Relaxed structures: HgTe

In HgTe, one Hg atom in 16 was replaced by P or As. All runs used one cell of 32 atoms, in which the atoms and the lattice relaxed.

P substituting for Hg in HgTe (F-43m), 1 in 16, relaxed in r2SCAN:
{"group": "I-43m", "cell": {"a": 13.158}, "sites": [["Hg", "6b", 0, 0, 0.5], ["Hg", "24g", 0.0014, 0.2504, 0.2504], ["P", "2a", 0, 0, 0], ["Te", "8c", 0.1207, 0.1207, 0.8793], ["Te", "24g", 0.1246, 0.3749, 0.6251]]}

P substituting for Hg in HgTe (F-43m), 1 in 16, relaxed in PBEsol:
{"group": "I-43m", "cell": {"a": 13.027}, "sites": [["Hg", "6b", 0, 0, 0.5], ["Hg", "24g", 0.0015, 0.2501, 0.2501], ["P", "2a", 0, 0, 0], ["Te", "8c", 0.1209, 0.1209, 0.8791], ["Te", "24g", 0.1244, 0.3748, 0.6252]]}

P substituting for Hg in HgTe (F-43m), 1 in 16, relaxed in r2SCAN+rVV10:
{"group": "I-43m", "cell": {"a": 13.064}, "sites": [["Hg", "6b", 0, 0, 0.5], ["Hg", "24g", 0.001, 0.2504, 0.2504], ["P", "2a", 0, 0, 0], ["Te", "8c", 0.1209, 0.1209, 0.8791], ["Te", "24g", 0.1247, 0.375, 0.625]]}

As substituting for Hg in HgTe (F-43m), 1 in 16, relaxed in r2SCAN:
{"group": "I-43m", "cell": {"a": 13.183}, "sites": [["As", "2a", 0, 0, 0], ["Hg", "6b", 0, 0, 0.5], ["Hg", "24g", 0.002, 0.2513, 0.2513], ["Te", "8c", 0.124, 0.124, 0.876], ["Te", "24g", 0.1246, 0.3752, 0.6248]]}

As substituting for Hg in HgTe (F-43m), 1 in 16, relaxed in PBEsol:
{"group": "I-43m", "cell": {"a": 13.049}, "sites": [["As", "2a", 0, 0, 0], ["Hg", "6b", 0, 0, 0.5], ["Hg", "24g", 0.0021, 0.2511, 0.2511], ["Te", "8c", 0.1244, 0.1244, 0.8756], ["Te", "24g", 0.1244, 0.3751, 0.6249]]}

As substituting for Hg in HgTe (F-43m), 1 in 16, relaxed in r2SCAN+rVV10:
{"group": "I-43m", "cell": {"a": 13.088}, "sites": [["As", "2a", 0, 0, 0], ["Hg", "6b", 0, 0, 0.5], ["Hg", "24g", 0.0017, 0.2514, 0.2514], ["Te", "8c", 0.1243, 0.1243, 0.8757], ["Te", "24g", 0.1247, 0.1247, 0.3753]]}
